Relaxed structures: Cd3ZnS4

One point defect at a time was put into Cd3ZnS4: S vacancy (site 4 of 4); Zn vacancy. The perfect cell has 32 atoms. Its lattice was held, and the atoms relaxed.

Cd3ZnS4 (Cc), relaxed in r2SCAN:
{"group": "Cc", "cell": {"a": 14.1, "b": 8.143, "c": 7.026, "beta": 109.25}, "sites": [["Cd", "4a", 0.1265, 0.1308, 0.0036], ["Cd", "4a", 0.3708, 0.3744, 0.9899], ["Cd", "4a", 0.3765, 0.124, 0.5054], ["S", "4a", 0.1799, 0.3899, 0.8569], ["S", "4a", 0.1856, 0.1383, 0.39], ["S", "4a", 0.437, 0.3739, 0.3695], ["S", "4a", 0.4485, 0.1246, 0.8851], ["Zn", "4a", 0.125, 0.3791, 0.4996]]}

Cd3ZnS4 (Cc), relaxed in PBEsol:
{"group": "Cc", "cell": {"a": 13.979, "b": 8.073, "c": 6.97, "beta": 109.27}, "sites": [["Cd", "4a", 0.1266, 0.1304, 0.0034], ["Cd", "4a", 0.3709, 0.3743, 0.9904], ["Cd", "4a", 0.3764, 0.1241, 0.5053], ["S", "4a", 0.1801, 0.3893, 0.8574], ["S", "4a", 0.1856, 0.138, 0.3891], ["S", "4a", 0.437, 0.374, 0.3698], ["S", "4a", 0.4482, 0.1245, 0.885], ["Zn", "4a", 0.1251, 0.3791, 0.4996]]}

A neutral S vacancy (site 4 of 4) in Cd3ZnS4 (Cc), 32-atom cell, relaxed in r2SCAN:
31
Lattice="0 -8.1428 0 -4.7169 4.0714 -6.6453 9.3831 4.0714 -6.6094" pbc="T T T"
Cd 5.3 5.098 -10.031
Cd 1.633 -1.06 -9.947
Cd 5.34 1.016 -9.945
Zn 1.736 3.094 -9.913
S 0.527 1.166 -9.201
S 4.067 -1.021 -9.095
S 3.981 3.06 -9.149
S 0.536 4.945 -8.979
Cd -2.894 3.058 -7.17
Cd -2.95 -1.01 -6.67
Zn 0.562 -3.103 -6.597
Cd 7.636 -3.009 -6.627
Cd 4.124 -1.026 -6.56
Zn 7.657 0.99 -6.616
Cd 0.563 1.072 -6.625
Cd 4.037 3.052 -6.565
S -4.181 1.106 -5.977
S -4.052 -3.143 -5.891
S 6.501 2.944 -5.874
S -0.508 -1.127 -5.815
S -0.633 3.168 -5.761
S 2.76 -3.026 -5.735
S 6.534 -0.893 -5.665
S 2.892 0.977 -5.617
Zn -0.577 -5.06 -3.352
Cd 2.708 -2.747 -3.16
Cd -0.3 -1.058 -3.233
Cd 2.742 0.697 -3.059
S 1.663 -5.086 -2.578
S -1.63 1.084 -2.602
S -1.635 -3.132 -2.397

A neutral S vacancy (site 4 of 4) in Cd3ZnS4 (Cc), 32-atom cell, relaxed in PBEsol:
31
Lattice="0 -8.0729 0 -4.6749 4.0365 -6.59 9.3044 4.0365 -6.5578" pbc="T T T"
Cd 1.619 -1.047 -9.865
Cd 5.302 1.01 -9.866
Cd 5.263 5.05 -9.948
Zn 1.72 3.066 -9.835
S 0.515 1.154 -9.123
S 3.951 3.033 -9.074
S 4.035 -1.012 -9.026
S 0.525 4.906 -8.911
Cd -2.87 3.029 -7.115
Cd 7.573 -2.985 -6.58
Cd -2.92 -1.002 -6.61
Zn 7.591 0.98 -6.568
Cd 0.553 1.058 -6.571
Zn 0.554 -3.073 -6.546
Cd 4.087 -1.018 -6.512
Cd 4.005 3.027 -6.511
S -4.14 1.097 -5.927
S -4.014 -3.119 -5.844
S -0.502 -1.115 -5.754
S 6.446 2.921 -5.823
S 2.739 -3 -5.686
S -0.635 3.138 -5.722
S 6.476 -0.891 -5.626
S 2.865 0.969 -5.575
Zn -0.579 -5.016 -3.322
Cd -0.244 -1.045 -3.189
Cd 2.677 -2.72 -3.133
Cd 2.713 0.693 -3.039
S 1.648 -5.043 -2.555
S -1.61 1.065 -2.579
S -1.616 -3.093 -2.383

A neutral Zn vacancy in Cd3ZnS4 (Cc), 32-atom cell, spin-polarized, relaxed in r2SCAN:
31
Lattice="0 -8.1428 0 -4.7169 4.0714 -6.6453 9.3831 4.0714 -6.6094" pbc="T T T"
S 5.09 5.097 -12.484
S 5.271 1.043 -12.39
Cd 1.723 -1.079 -9.972
Zn 1.735 3.103 -9.964
Cd 5.246 5.081 -9.962
Cd 5.322 1.025 -9.87
S 0.636 1.128 -9.243
S 3.962 3.044 -9.183
S 4.093 -1.012 -9.076
S 0.657 4.964 -9.103
S 7.697 0.893 -8.98
Cd -2.931 -0.972 -6.658
Cd 0.582 1.093 -6.675
Cd 7.621 -3.016 -6.605
Zn 7.599 0.986 -6.621
Cd -2.904 3.044 -6.557
Cd 4.057 3.123 -6.647
Cd 4.1 -1.073 -6.541
S 2.743 -3.05 -5.888
S -0.563 -1.007 -5.875
S 6.5 2.947 -5.9
S 2.947 1.034 -5.774
S 6.509 -0.902 -5.692
S -0.594 3.05 -5.601
Cd 2.914 -3.069 -3.397
Cd -0.589 -1.062 -3.363
Zn -0.602 -5.099 -3.284
Cd 2.987 1.017 -3.238
S 1.629 -5.096 -2.538
S -1.726 1.1 -2.542
S 1.762 -1.036 -2.433

A neutral Zn vacancy in Cd3ZnS4 (Cc), 32-atom cell, spin-polarized, relaxed in PBEsol (doubtful):
31
Lattice="0 -8.0729 0 -4.6749 4.0365 -6.59 9.3044 4.0365 -6.5578" pbc="T T T"
S 5.073 5.051 -12.39
S 5.224 1.029 -12.301
Cd 1.678 -1.088 -9.873
Zn 1.695 3.095 -9.87
Cd 5.203 5.039 -9.885
Cd 5.277 1.019 -9.799
S 0.631 1.115 -9.128
S 3.928 3.021 -9.104
S 4.05 -1.002 -9.004
S 0.648 4.922 -8.954
Cd 7.547 -2.996 -6.568
Cd -2.87 -0.973 -6.6
Zn 7.54 0.977 -6.568
Cd 0.502 1.077 -6.56
Cd 4.013 3.105 -6.579
Cd 4.061 -1.071 -6.484
Cd -2.838 3.018 -6.501
S -0.52 -1.098 -5.852
S 2.692 -3.02 -5.842
S 6.441 2.921 -5.842
S 2.893 1.022 -5.739
S 6.454 -0.902 -5.648
S -0.544 3.133 -5.593
Cd 2.909 -3.041 -3.375
Cd -0.583 -1.05 -3.37
Zn -0.59 -5.048 -3.301
Cd 2.995 1.007 -3.222
S 1.626 -5.054 -2.521
S -1.705 1.092 -2.538
S -1.671 -3.144 -2.356
S 1.747 -1.023 -2.42
